Monoclinic Li2MgZrSeS3 from first principles

Li2MgZrSeS3 was modelled from Li2MgZrSe4 (P2/m) by replacing 75% of the Se by S in an ordered pattern.

VASP relaxed the cell in PBEsol, with PBE PAW potentials (Li_sv, Mg, S, Se, Zr_sv), a 520 eV cutoff, Gaussian smearing of 0.02 eV. That geometry also served for G0W0@HSE06 (VASP).

Computing times, on virtual CPUs of a shared AMD EPYC server
Method | k-points | One run
PBEsol (VASP) | 4×7×4 | 86 s on 1 CPU
HSE06 (VASP) | 3×4×3 | 4.8 min on 12 CPUs
G0W0@HSE06 (VASP) | 2×4×2 | 38 min on 16 CPUs
QSGW (VASP) | 2×3×2 | 77 min on 8 CPUs
One run is the wall time to compute the 8-atom cell from scratch, at fixed geometry with those k-points, plus any analysis of its bands, orbitals and charges, which differs between methods. Semilocal runs correct the energies, forces and stresses of HSE06 (VASP) for a coarse k-mesh, and a single run's time leaves them out.

The G0W0@HSE06 gap is rough, as its basis and k-mesh aren't fully converged. The formation energy's elemental references include the S8 molecule.

The crystal is monoclinic (Pm). Its primitive cell in JSON:
{"lattice_angstrom": [[6.3862, 0.0, -0.0053], [0.0, 3.7119, 0.0], [-2.1018, 0.0, 6.0768]], "species": ["Li", "Li", "Mg", "S", "S", "S", "Se", "Zr"], "fractional": [[0.0157, 0.0, 0.0082], [0.4896, 0.5, 0.9999], [0.9991, 0.5, 0.4941], [0.2466, 0.0, 0.7307], [0.7469, 0.0, 0.2605], [0.2574, 0.5, 0.2542], [0.7493, 0.5, 0.7591], [0.4954, 0.0, 0.4932]]}

Method | Band gap (eV) | Formation energy (eV/atom) | Volume per atom (Å³) | Bulk modulus (GPa)
PBEsol | 0.56 | −1.458 | 18.00 | 54
G0W0@HSE06 | 1.97 | n/a | n/a | n/a

In PBEsol the gap is direct; the valence edge is mainly S p and Se p; the conduction edge is mainly Zr d. QSGW tends to overestimate gaps. The self-consistent QSGW in the program VASP gives a band gap of 1.98 eV.

At 0 K, PBEsol finds no imaginary vibration at the zone centre. Its PBEsol energy of mixing from Li2MgZrSe4 and Li2MgZrS4 in the P2/m structure is +10 meV/atom.